Cubic Y3SnSb4 from first principles

Y3SnSb4 was derived from SnSb (Fm-3m) by replacing 75% of the Sn by Y in an ordered pattern.

r2SCAN: meta-GGA DFT (VASP), gave the structure
HSE06: hybrid DFT (VASP), at the r2SCAN geometry
PBEsol: plane-wave DFT (VASP), relaxed for itself

Computing times, on virtual CPUs of a shared Intel Xeon server
Method | k-points | One run
r2SCAN (VASP) | 6×6×6 | 3.3 min on 1 CPU
PBEsol (VASP) | 6×6×6 | 1.9 min on 1 CPU
r2SCAN+rVV10 (VASP) | 6×6×6 | 6.2 min on 1 CPU
HSE06 (VASP) | 6×6×6 | 12 min on 16 CPUs
One run is the wall time to compute the 8-atom cell from scratch, at fixed geometry with those k-points, plus any analysis of its bands, orbitals and charges, which differs between methods. HSE06 (VASP) takes its exact exchange from every second k-point along each axis.

HSE06 tends to make a metal's bands too wide and its moments too large, so a GGA is often nearer to measurement. The density of states is a broadened average over interpolated bands, and can be 20% or more from the value at the Fermi level itself.

data_Y3SnSb4
_symmetry_space_group_name_H-M 'Pm-3m'
_symmetry_Int_Tables_number 221
_cell_length_a 6.229
_cell_length_b 6.229
_cell_length_c 6.229
_cell_angle_alpha 90
_cell_angle_beta 90
_cell_angle_gamma 90
loop_
_atom_site_label
_atom_site_fract_x
_atom_site_fract_y
_atom_site_fract_z
Y1 0 0 0.5
Sn1 0.5 0.5 0.5
Sb1 0 0.5 0.5
Sb2 0 0 0

Property | Method and value
Formation energy (eV/atom) | r2SCAN gives −0.987, PBEsol gives −0.836
Volume per atom (Å³) | r2SCAN gives 30.21, PBEsol gives 29.03
Bulk modulus (GPa) | PBEsol gives 62
Density of states within 0.4 eV of E_F (states/eV per atom) | r2SCAN gives 0.28, HSE06 gives 0.21, PBEsol gives 0.35
Shear modulus (GPa) | PBEsol gives 28
Debye temperature from elasticity (K) | PBEsol gives 229

It has no band gap in r2SCAN, and the states at the Fermi level are mainly Sb p and Y d. It has none in HSE06 either. VdW-DF2 in the program VASP disagrees on the volume per atom, giving 33.00 Å³.

At 0 K, PBEsol finds it unstable, with imaginary vibration at the zone centre (down to 31i cm⁻¹), though vdW-DF2 in the program VASP finds no imaginary vibration at the zone centre.